Trigonal Pb5CdS6 from first principles

The starting structure is that of PbS (Fm-3m), with 1/6 of the Pb replaced by Cd in one ordered arrangement.

Structure relaxed by HSE06 in our DFT code. Relaxed separately: r2SCAN (our DFT code) and the machine-learned potential SevenNet-l3i5.

Computing times, on virtual CPUs of a shared AMD EPYC server
Method | k-points | One run
HSE06 (our DFT code) | 8×8×2 | 42 s on 6 CPUs
HSE06 (VASP) | 4×4×1 | not given
r2SCAN (our DFT code) | 8×8×2 | 44 s on 1 CPU
GLLB-SC (GPAW) | 8×8×2 | not given
MGGAC (VASP) | 8×8×2 | not given
HSE12 (VASP) | 4×4×1 | not given
SevenNet-l3i5 | n/a | under 1 s on 1 CPU
One run is the wall time to compute the 12-atom cell from scratch, at fixed geometry with those k-points, plus any analysis of its bands, orbitals and charges, which differs between methods. Semilocal runs correct the energies, forces and stresses of HSE06 (VASP) for a coarse k-mesh, and a single run's time leaves them out.

Spin-orbit coupling is left out of the properties listed below, though the crystal holds Pb. The formation energy's elemental references include the S8 molecule.

The crystal is trigonal (P-3m1). Its primitive cell in POSCAR format:
Pb5CdS6
1.0
4.1588 0 0
-2.0794 3.6016 0
0 0 20.3768
S Cd Pb
6 1 5
Direct
0.3333 0.6667 0.9296
0 0 0.7573
0.6667 0.3333 0.5858
0.3333 0.6667 0.4142
0 0 0.2427
0.6667 0.3333 0.0704
0 0 0
0.6667 0.3333 0.8429
0.3333 0.6667 0.6716
0 0 0.5
0.6667 0.3333 0.3284
0.3333 0.6667 0.1571

Band gap (eV): HSE06 gives 0.98, r2SCAN gives 0.79
Formation energy (eV/atom): HSE06 gives −0.573, r2SCAN gives −0.689, SevenNet-l3i5 gives −0.531
Volume per atom (Å³): HSE06 gives 25.43, r2SCAN gives 25.50, SevenNet-l3i5 gives 25.95
Bulk modulus (GPa): SevenNet-l3i5 gives 56
Harmonic-mean electron mass (m_e): r2SCAN gives 0.274
Harmonic-mean hole mass (m_e): r2SCAN gives 0.23

In HSE06 the gap is nearly direct; the conduction edge is mainly Pb p and S s. PBEsol in our DFT code disagrees on the band gap, giving 0.33 eV. All-electron LDA (VWN) in the program FLEUR disagrees on the band gap, giving 0.43 eV.

At 0 K, PBEsol in our DFT code finds no imaginary vibration at the zone centre.